Relaxed structures: SrCu2O2

Biaxial strain was applied to SrCu2O2 in the (100) plane. Positive strain is tensile. Indices refer to the conventional cell of the ordered crystal (I41/amd). The atoms and the rest of the lattice relaxed, so that the only stress is the imposed one.

SrCu2O2 (I41/amd), -1.5% biaxial strain in the (100) plane, relaxed in r2SCAN (VASP):
{"group": "Imma", "cell": {"a": 5.376, "b": 5.549, "c": 9.695}, "sites": [["Cu", "4a", 0, 0, 0], ["Cu", "4d", 0.25, 0.25, 0.75], ["O", "4e", 0, 0.25, 0.1242], ["O", "4e", 0, 0.25, 0.6223], ["Sr", "4e", 0, 0.25, 0.3747]]}

SrCu2O2 (I41/amd), -1.5% biaxial strain in the (100) plane, relaxed in PBEsol (Quantum ESPRESSO) (doubtful):
{"group": "Imma", "cell": {"a": 5.327, "b": 5.504, "c": 9.605}, "sites": [["Cu", "4a", 0, 0, 0], ["Cu", "4d", 0.25, 0.25, 0.75], ["O", "4e", 0, 0.25, 0.125], ["O", "4e", 0, 0.25, 0.6213], ["Sr", "4e", 0, 0.25, 0.3746]]}

SrCu2O2 (I41/amd), +1.5% biaxial strain in the (100) plane, relaxed in r2SCAN (VASP):
{"group": "Imma", "cell": {"a": 5.378, "b": 5.539, "c": 9.99}, "sites": [["Cu", "4a", 0, 0, 0], ["Cu", "4d", 0.25, 0.25, 0.75], ["O", "4e", 0, 0.25, 0.1232], ["O", "4e", 0, 0.25, 0.6236], ["Sr", "4e", 0, 0.25, 0.375]]}

SrCu2O2 (I41/amd), +1.5% biaxial strain in the (100) plane, relaxed in PBEsol (Quantum ESPRESSO) (doubtful):
{"group": "Imma", "cell": {"a": 5.329, "b": 5.489, "c": 9.897}, "sites": [["Cu", "4a", 0, 0, 0], ["Cu", "4d", 0.25, 0.25, 0.75], ["O", "4e", 0, 0.25, 0.1242], ["O", "4e", 0, 0.25, 0.6226], ["Sr", "4e", 0, 0.25, 0.375]]}

SrCu2O2 (I41/amd), +3% biaxial strain in the (100) plane, relaxed in r2SCAN (VASP):
{"group": "Imma", "cell": {"a": 5.309, "b": 5.621, "c": 10.138}, "sites": [["Cu", "4a", 0, 0, 0], ["Cu", "4d", 0.25, 0.25, 0.75], ["O", "4e", 0, 0.25, 0.1207], ["O", "4e", 0, 0.25, 0.6232], ["Sr", "4e", 0, 0.25, 0.3755]]}

SrCu2O2 (I41/amd), +3% biaxial strain in the (100) plane, relaxed in PBEsol (Quantum ESPRESSO) (doubtful):
{"group": "Imma", "cell": {"a": 5.255, "b": 5.57, "c": 10.043}, "sites": [["Cu", "4a", 0, 0, 0], ["Cu", "4d", 0.25, 0.25, 0.75], ["O", "4e", 0, 0.25, 0.1216], ["O", "4e", 0, 0.25, 0.6221], ["Sr", "4e", 0, 0.25, 0.3755]]}

SrCu2O2 (I41/amd), +3% biaxial strain in the (100) plane, other dimensions held, relaxed in r2SCAN (VASP):
{"group": "Imma", "cell": {"a": 5.458, "b": 5.621, "c": 10.138}, "sites": [["Cu", "4a", 0, 0, 0], ["Cu", "4d", 0.25, 0.25, 0.75], ["O", "4e", 0, 0.25, 0.1206], ["O", "4e", 0, 0.25, 0.6261], ["Sr", "4e", 0, 0.25, 0.3755]]}

SrCu2O2 (I41/amd), +3% biaxial strain in the (100) plane, other dimensions held, relaxed in PBEsol (Quantum ESPRESSO) (doubtful):
{"group": "Imma", "cell": {"a": 5.408, "b": 5.57, "c": 10.043}, "sites": [["Cu", "4a", 0, 0, 0], ["Cu", "4d", 0.25, 0.25, 0.75], ["O", "4e", 0, 0.25, 0.1215], ["O", "4e", 0, 0.25, 0.6252], ["Sr", "4e", 0, 0.25, 0.3754]]}
